Relaxed structures: MgHgZn3Te5

One point defect at a time was put into MgHgZn3Te5: Zn vacancy (site 2 of 3); Mg-on-Zn antisite (site 2 of 3); Mg-on-Zn antisite (site 3 of 3). The perfect cell has 30 atoms. Its lattice was held, and the atoms relaxed.

MgHgZn3Te5 (Cm), relaxed in r2SCAN:
{"group": "Cm", "cell": {"a": 7.678, "b": 4.433, "c": 18.357, "beta": 98.01}, "sites": [["Hg", "2a", 0.0988, 0, 0.2971], ["Mg", "2a", 0.0023, 0.5, 0.5072], ["Te", "2a", 0.0541, 0.5, 0.6616], ["Te", "2a", 0.1506, 0, 0.4521], ["Te", "2a", 0.2449, 0.5, 0.2357], ["Te", "2a", 0.3486, 0, 0.0451], ["Te", "2a", 0.4511, 0.5, 0.8537], ["Zn", "2a", 0.197, 0.5, 0.0903], ["Zn", "2a", 0.2996, 0, 0.8992], ["Zn", "2a", 0.4029, 0.5, 0.708]]}

MgHgZn3Te5 (Cm), relaxed in PBEsol:
{"group": "Cm", "cell": {"a": 7.617, "b": 4.398, "c": 18.229, "beta": 98.01}, "sites": [["Hg", "2a", 0.0986, 0, 0.2964], ["Mg", "2a", 0.0024, 0.5, 0.5076], ["Te", "2a", 0.0545, 0.5, 0.6625], ["Te", "2a", 0.1502, 0, 0.4509], ["Te", "2a", 0.2449, 0.5, 0.2353], ["Te", "2a", 0.3488, 0, 0.0452], ["Te", "2a", 0.4511, 0.5, 0.8541], ["Zn", "2a", 0.1971, 0.5, 0.0901], ["Zn", "2a", 0.2995, 0, 0.8993], ["Zn", "2a", 0.4031, 0.5, 0.7085]]}

MgHgZn3Te5 (Cm), relaxed in r2SCAN+D4:
{"group": "Cm", "cell": {"a": 7.645, "b": 4.414, "c": 18.284, "beta": 98.01}, "sites": [["Hg", "2a", 0.4012, 0.5, 0.7028], ["Mg", "2a", 0.4976, 0, 0.4926], ["Te", "2a", 0.0488, 0, 0.1463], ["Te", "2a", 0.1514, 0.5, 0.9549], ["Te", "2a", 0.2551, 0, 0.7645], ["Te", "2a", 0.3494, 0.5, 0.5478], ["Te", "2a", 0.4459, 0, 0.3383], ["Zn", "2a", 0.0972, 0, 0.292], ["Zn", "2a", 0.2003, 0.5, 0.1009], ["Zn", "2a", 0.3031, 0, 0.9099]]}

A neutral Zn vacancy (site 2 of 3) in MgHgZn3Te5 (Cm), 30-atom cell, relaxed in r2SCAN:
29
Lattice="0 7.6777 0 -6.6491 3.8388 0 -2.2163 1.2796 18.178" pbc="T T T"
Te -4.427 2.563 0.787
Te -6.654 6.401 0.785
Te -2.217 6.392 0.787
Zn -2.216 1.279 1.605
Zn -4.433 5.119 1.609
Zn -6.648 8.957 1.605
Te -4.434 5.119 4.276
Te -6.648 8.96 4.273
Te -2.218 8.955 4.273
Hg -6.651 3.839 5.46
Hg -2.214 3.838 5.455
Hg -4.434 7.679 5.46
Te -2.217 3.839 8.248
Te -6.643 3.839 8.251
Te -4.43 7.672 8.251
Mg -6.651 6.399 9.335
Mg -2.208 6.399 9.334
Mg -4.429 10.229 9.334
Te -4.431 2.596 12.108
Te -6.62 6.381 12.11
Te -2.247 6.378 12.108
Zn -6.646 8.959 12.767
Zn -2.216 8.954 12.767
Te -4.437 5.121 15.414
Te -6.652 8.96 15.498
Te -2.22 8.959 15.498
Zn -6.615 3.862 16.255
Zn -2.255 3.861 16.252
Zn -4.436 7.637 16.255

A neutral Zn vacancy (site 2 of 3) in MgHgZn3Te5 (Cm), 30-atom cell, relaxed in PBEsol:
29
Lattice="0 7.6168 0 -6.5963 3.8084 0 -2.1988 1.2695 18.0516" pbc="T T T"
Te -4.388 2.544 0.765
Te -2.198 6.337 0.765
Te -6.603 6.351 0.764
Zn -4.399 5.079 1.59
Zn -6.592 8.887 1.585
Zn -2.197 8.882 1.585
Te -4.4 5.079 4.242
Te -6.594 8.889 4.236
Te -2.2 8.882 4.236
Hg -2.196 3.807 5.407
Hg -4.398 7.619 5.417
Hg -6.599 11.425 5.417
Te -6.592 3.81 8.188
Te -2.202 3.81 8.18
Te -4.397 7.612 8.188
Mg -2.192 6.348 9.304
Mg -6.602 6.35 9.305
Mg -4.395 10.15 9.304
Te -4.396 2.623 12.077
Te -6.525 6.306 12.079
Te -2.271 6.304 12.077
Zn -6.594 8.887 12.673
Zn -2.198 8.884 12.673
Te -4.401 5.08 15.232
Te -2.202 1.271 15.388
Te -6.599 8.888 15.388
Zn -6.552 3.837 16.127
Zn -2.247 3.836 16.127
Zn -4.4 7.564 16.127

A neutral Zn vacancy (site 2 of 3) in MgHgZn3Te5 (Cm), 30-atom cell, relaxed in r2SCAN+D4:
29
Lattice="0 7.6448 0 -6.6206 3.8224 0 -2.2069 1.2741 18.1051" pbc="T T T"
Te -4.407 2.553 0.777
Te -6.627 6.374 0.776
Te -2.208 6.363 0.777
Zn -4.415 5.097 1.596
Zn -6.619 8.92 1.591
Zn -2.206 8.917 1.591
Te -4.416 5.098 4.255
Te -6.619 8.922 4.25
Te -2.209 8.916 4.25
Hg -2.205 3.821 5.437
Hg -4.415 7.647 5.445
Hg -6.623 11.468 5.445
Te -6.616 3.822 8.224
Te -2.206 3.822 8.218
Te -4.411 7.641 8.224
Mg -6.621 6.371 9.31
Mg -2.201 6.37 9.309
Mg -4.41 10.188 9.309
Te -4.411 2.606 12.072
Te -6.572 6.343 12.074
Te -2.256 6.34 12.072
Zn -6.617 8.92 12.714
Zn -2.206 8.916 12.714
Te -4.418 5.099 15.328
Te -6.624 8.922 15.436
Te -2.211 8.92 15.436
Zn -6.584 3.848 16.182
Zn -2.249 3.847 16.18
Zn -4.417 7.6 16.182

A neutral Mg-on-Zn antisite (site 2 of 3) in MgHgZn3Te5 (Cm), 30-atom cell, relaxed in r2SCAN:
30
Lattice="0 7.6777 0 -6.6491 3.8388 0 -2.2163 1.2796 18.178" pbc="T T T"
Te -6.642 6.394 0.842
Te -2.214 6.406 0.842
Te -4.439 10.231 0.842
Zn -4.427 5.115 1.645
Zn -2.215 1.284 1.654
Zn -6.652 8.954 1.654
Te -2.218 1.285 4.29
Te -4.429 5.116 4.279
Te -6.655 8.955 4.29
Hg -6.647 3.842 5.384
Hg -2.221 3.842 5.406
Hg -4.434 7.674 5.384
Te -6.634 3.848 8.197
Te -2.233 3.848 8.211
Te -4.433 7.66 8.197
Mg -6.667 6.408 9.192
Mg -2.196 6.415 9.192
Mg -4.437 10.211 9.192
Te -6.735 6.448 11.985
Te -2.127 6.449 11.985
Te -4.432 10.134 11.985
Mg -4.431 5.117 12.846
Zn -2.215 1.279 12.878
Zn -6.648 8.956 12.878
Te -2.217 1.28 15.527
Te -6.65 8.957 15.527
Te -4.434 5.119 15.612
Zn -2.207 3.833 16.374
Zn -4.432 7.691 16.374
Zn -6.66 11.51 16.374

A neutral Mg-on-Zn antisite (site 2 of 3) in MgHgZn3Te5 (Cm), 30-atom cell, relaxed in PBEsol:
30
Lattice="0 7.6168 0 -6.5963 3.8084 0 -2.1988 1.2695 18.0516" pbc="T T T"
Te -6.589 6.343 0.839
Te -2.196 6.356 0.839
Te -4.404 10.149 0.839
Zn -2.198 1.275 1.639
Zn -4.391 5.074 1.629
Zn -6.6 8.883 1.639
Te -4.393 5.075 4.242
Te -2.2 1.276 4.255
Te -6.603 8.884 4.255
Hg -6.593 3.812 5.332
Hg -4.399 7.613 5.332
Hg -2.204 3.811 5.357
Te -6.579 3.819 8.116
Te -2.218 3.819 8.134
Te -4.398 7.597 8.116
Mg -6.616 6.359 9.132
Mg -2.177 6.366 9.132
Mg -4.403 10.127 9.132
Te -6.693 6.403 11.914
Te -2.098 6.404 11.914
Te -4.396 10.04 11.914
Zn -2.197 1.269 12.803
Mg -4.396 5.077 12.761
Zn -6.595 8.885 12.803
Te -2.199 1.271 15.429
Te -6.598 8.886 15.429
Te -4.399 5.079 15.519
Zn -2.189 3.803 16.265
Zn -4.398 7.631 16.264
Zn -6.609 11.418 16.264

A neutral Mg-on-Zn antisite (site 2 of 3) in MgHgZn3Te5 (Cm), 30-atom cell, relaxed in r2SCAN+D4:
30
Lattice="0 7.6448 0 -6.6206 3.8224 0 -2.2069 1.2741 18.1051" pbc="T T T"
Te -6.613 6.366 0.838
Te -2.204 6.379 0.838
Te -4.42 10.187 0.838
Zn -2.206 1.279 1.644
Zn -4.408 5.093 1.634
Zn -6.624 8.916 1.644
Te -2.208 1.281 4.269
Te -4.41 5.094 4.258
Te -6.627 8.917 4.269
Hg -6.618 3.826 5.363
Hg -2.212 3.825 5.387
Hg -4.415 7.641 5.363
Te -6.606 3.832 8.164
Te -2.224 3.832 8.181
Te -4.415 7.627 8.164
Mg -6.638 6.381 9.157
Mg -2.187 6.388 9.157
Mg -4.419 10.168 9.157
Te -6.706 6.42 11.938
Te -2.118 6.421 11.938
Te -4.412 10.091 11.938
Zn -2.205 1.273 12.828
Mg -4.412 5.095 12.794
Zn -6.619 8.918 12.828
Te -2.207 1.275 15.466
Te -4.415 5.097 15.549
Te -6.621 8.919 15.466
Zn -2.198 3.817 16.308
Zn -4.414 7.658 16.307
Zn -6.632 11.461 16.307

A neutral Mg-on-Zn antisite (site 3 of 3) in MgHgZn3Te5 (Cm), 30-atom cell, relaxed in r2SCAN:
30
Lattice="0 7.6777 0 -6.6491 3.8388 0 -2.2163 1.2796 18.178" pbc="T T T"
Te -6.728 6.443 0.782
Te -2.134 6.444 0.783
Te -4.431 10.143 0.783
Zn -2.215 1.279 1.636
Zn -6.648 8.956 1.636
Mg -4.431 5.118 1.656
Te -2.216 1.281 4.282
Te -6.65 8.957 4.282
Te -4.436 5.12 4.411
Hg -2.191 3.824 5.433
Hg -4.432 7.713 5.434
Hg -6.679 11.498 5.434
Te -2.212 3.836 8.242
Te -4.431 7.688 8.242
Te -6.658 11.51 8.242
Mg -4.433 2.566 9.233
Mg -6.645 6.396 9.221
Mg -2.222 6.395 9.233
Te -4.431 2.56 12.03
Te -6.646 6.396 12.015
Te -2.216 6.396 12.03
Zn -2.211 1.282 12.854
Zn -4.436 5.12 12.858
Zn -6.648 8.951 12.854
Te -2.205 1.286 15.496
Te -4.445 5.126 15.499
Te -6.649 8.944 15.496
Zn -2.234 3.849 16.313
Zn -4.415 7.689 16.314
Zn -6.65 11.496 16.314

A neutral Mg-on-Zn antisite (site 3 of 3) in MgHgZn3Te5 (Cm), 30-atom cell, relaxed in PBEsol:
30
Lattice="0 7.6168 0 -6.5963 3.8084 0 -2.1988 1.2695 18.0516" pbc="T T T"
Te -6.684 6.398 0.774
Te -2.107 6.398 0.774
Te -4.396 10.051 0.774
Zn -2.197 1.269 1.627
Mg -4.395 5.077 1.636
Zn -6.594 8.885 1.627
Te -2.198 1.271 4.249
Te -6.598 8.885 4.249
Te -4.401 5.08 4.38
Hg -2.175 3.795 5.384
Hg -4.396 7.652 5.385
Hg -6.626 11.407 5.385
Te -2.194 3.806 8.165
Te -4.396 7.63 8.166
Te -6.606 11.417 8.166
Mg -4.398 2.547 9.178
Mg -6.591 6.344 9.161
Mg -2.206 6.344 9.178
Te -6.593 6.345 11.945
Te -4.396 2.54 11.964
Te -2.199 6.346 11.964
Zn -2.192 1.272 12.771
Zn -4.402 5.08 12.776
Zn -6.595 8.879 12.771
Te -2.187 1.277 15.394
Te -4.411 5.086 15.397
Te -6.597 8.873 15.394
Zn -2.217 3.819 16.2
Zn -4.381 7.628 16.2
Zn -6.598 11.405 16.2

A neutral Mg-on-Zn antisite (site 3 of 3) in MgHgZn3Te5 (Cm), 30-atom cell, relaxed in r2SCAN+D4:
30
Lattice="0 7.6448 0 -6.6206 3.8224 0 -2.2069 1.2741 18.1051" pbc="T T T"
Te -6.697 6.415 0.778
Te -2.126 6.415 0.778
Te -4.412 10.101 0.778
Zn -2.205 1.273 1.627
Mg -4.412 5.095 1.648
Zn -6.619 8.918 1.627
Te -2.207 1.276 4.261
Te -6.622 8.918 4.261
Te -4.417 5.099 4.39
Hg -2.182 3.808 5.413
Hg -4.413 7.681 5.414
Hg -6.652 11.449 5.414
Te -2.202 3.82 8.21
Te -4.412 7.656 8.211
Te -6.629 11.461 8.211
Mg -4.415 2.555 9.2
Mg -6.616 6.368 9.186
Mg -2.213 6.368 9.2
Te -4.412 2.549 11.983
Te -6.617 6.369 11.967
Te -2.207 6.369 11.983
Zn -2.201 1.276 12.802
Zn -4.417 5.098 12.807
Zn -6.619 8.913 12.802
Te -2.196 1.281 15.434
Te -4.426 5.104 15.438
Te -6.621 8.906 15.434
Zn -2.224 3.832 16.246
Zn -4.398 7.656 16.247
Zn -6.622 11.448 16.247
